Computed properties of Ag2RhO2F (P-3m1)

This crystal was built from Li2RhO2F (P-3m1) by replacing Li by Ag.

How was it computed?
Our DFT code relaxed the cell in r2SCAN, with our DFT code's soft PAW datasets, plane waves to 500 eV, Gaussian smearing of 0.02 eV. A copy was also relaxed with the hybrid HSE06 (our DFT code) and PBEsol (our DFT code).

Computing times, on virtual CPUs of a shared AMD EPYC server
Method | k-points | One run
r2SCAN (our DFT code) | 9×9×4 | 25 s on 1 CPU
PBEsol (our DFT code) | 9×9×4 | 16 s on 1 CPU
r2SCAN+D3(BJ) (our DFT code) | 9×9×4 | 16 s on 1 CPU
B3LYP (VASP) | 5×5×2 | not given
HSE06 (our DFT code) | 5×5×2 | 22 s on 1 CPU
RPA@r2SCAN (VASP) | n/a | not given
One run is the wall time to compute the 6-atom cell from scratch, at fixed geometry with those k-points, plus any analysis of its bands, orbitals and charges, which differs between methods. Semilocal runs correct the energies, forces and stresses of HSE06 (our DFT code) for a coarse k-mesh, and a single run's time leaves them out. The RPA's time for a cell covers about twenty starts of its program, on the primitive cell and several k-meshes, which count as one run.

The cell's proportions changed by 36% as it relaxed. A machine-learned potential finds that this structure, once disturbed, distorts and gains at least 85 meV per atom. The HSE06 k-mesh is coarse, which can put its gap about 0.05 eV off.

What does the calculation predict?
Property | r2SCAN | HSE06 | PBEsol
Band gap (eV) | 0.32 | 0.95 | 0.00
Formation energy (eV/atom) | −0.780 | −0.710 | −0.572
Volume per atom (Å³) | 12.56 | 12.62 | 12.44
Harmonic-mean electron mass (m_e) | 1.477 | 0.555 | n/a
Harmonic-mean hole mass (m_e) | n/a | 2.50 | n/a
Highest TO phonon at Γ (cm⁻¹) | 483 | n/a | 486

In r2SCAN the valence edge is mainly Rh d and O p; the conduction edge is mainly Rh d and O p. The hybrid B3LYP in the program VASP disagrees on the band gap, giving 1.46 eV. SOGGA11 in the program VASP disagrees on the formation energy, giving −0.338 eV/atom.

What is known of its stability?
At 0 K, r2SCAN finds it unstable, with imaginary vibration at the zone centre (down to 44i cm⁻¹). The RPA's numerical error is about 5 meV per atom in a crystal with a clear gap and 15 in one without, or at times three times that, so it doesn't resolve smaller differences. In RPA@r2SCAN (VASP), at the r2SCAN geometry, this crystal's formation energy from the elements is −0.704 eV/atom.

Where are the atoms?
The crystal is trigonal, P-3m1 (No. 164), with a = 3.065 Å, c = 9.262 Å. Its sites are Ag 2d (1/3, 2/3, 0.316); O 2d (2/3, 1/3, 0.113); F 1b (0, 0, 1/2); Rh 1a (0, 0, 0). Ag has 3 F at 2.45 and 3 O at 2.59 Å; Rh has 6 O at 2.05 Å.